LiMn5O8 (R3m)

The starting structure is that of LiCr3Fe2O8 (R3m), with Fe replaced by Mn, and Cr replaced by Mn.

Method
VASP relaxed the atoms and the lattice in PBE+U, with PBE PAW potentials (Li_sv, O, Mn_pv), a 520 eV cutoff, Gaussian smearing of 0.05 eV, U = 3.9 eV on Mn d and 5×5×5 k-points along the computed cell's own vectors. r2SCAN was run once at that geometry, with no U, from the same starting spins. The spins are collinear and spin–orbit coupling is left out, so no moment has an orbital part. An atom's moment is the part within a sphere round it, so the atoms' moments needn't add up to the cell's. In a test, such moments on V to Ni lay typically 0.2 to 0.4 μB from measured ordered moments. In a test, a search of spin orders like the one below ended with antiparallel spins for three in four known antiferromagnets, and with parallel ones for seven in eight ferromagnets.

Computing times, on virtual CPUs of a shared server
Method | k-points | Work | Runs | Total CPU time
PBE+U (VASP) | 5×5×5 | 1 cell of 14 atoms, relaxed | 7 | 4.4 h
r2SCAN (VASP) | 5×5×5 | 1 cell of 14 atoms, fixed geometry | 1 | 29 min
A total includes any relaxation, mostly from another method's geometry, and further runs for band edges, spin states, other properties or references, whose cells and meshes can differ.

A machine-learned potential finds that the relaxed structure, once disturbed, distorts and gains about 24 meV per atom or more. In a metal, r2SCAN tends to overstate moments. The PBE+U formation energy is against the pure elements, each relaxed by the same method but with no U on Mn. It includes the fitted corrections of Wang et al. (2021) that the Materials Project uses: −0.687 eV for each O and −1.668 eV for each Mn. In a test on known compounds, such values lay typically 0.05 eV per atom from measured enthalpies, and over 0.18 in one case of ten. It doesn't show whether the crystal is stable against other compounds.

Results
Net spin moment of the 14-atom cell: PBE+U gives 20.00 μB, r2SCAN gives 19.99 μB
Formation energy: PBE+U gives −2.021 eV/atom
Volume: PBE+U gives 11.17 Å³ per atom

In PBE+U the state given has parallel spins, and no gap or one of under 0.1 eV. Its spins started with sizes of 5 μB on Mn. The crystal was first relaxed from a start with parallel spins, and two other patterns of signs were then tried at that geometry. The first state is the one given. The nearest other had antiparallel spins that don't cancel, with a net moment of 10.00 μB for this cell, and lay 9 meV per atom of Mn above it. So small a difference leaves the true order open. The relaxation kept the symmetry of the atoms and their starting spins. Any distortions of under 0.02 Å were then averaged out.

Structure
The crystal is trigonal (R3m). Its 14-atom cell in extended XYZ format, in Å:
14
Lattice="3.0014 1.7329 5.01 -3.0014 1.7329 5.01 0 -3.4658 5.01" pbc="T T T"
Li 0 0 3.834
O -1.345 0.776 8.204
O 1.345 0.776 8.204
O 0 -1.553 8.204
O 0 0 5.959
O 0 0 12.828
O 0 1.545 10.598
O 1.338 -0.773 10.598
O -1.338 -0.773 10.598
Mn 0 1.713 6.897
Mn 1.483 -0.856 6.897
Mn -1.483 -0.856 6.897
Mn 0 0 14.918
Mn 0 0 9.36

Spin moments in μB, in the same order of atoms:
PBE+U: 0.00 −0.01 −0.01 −0.01 −0.15 −0.13 −0.01 −0.01 −0.01 3.95 3.95 3.95 4.55 3.31
r2SCAN: 0.00 0.07 0.07 0.07 −0.08 −0.07 0.05 0.05 0.05 3.83 3.83 3.83 4.42 3.12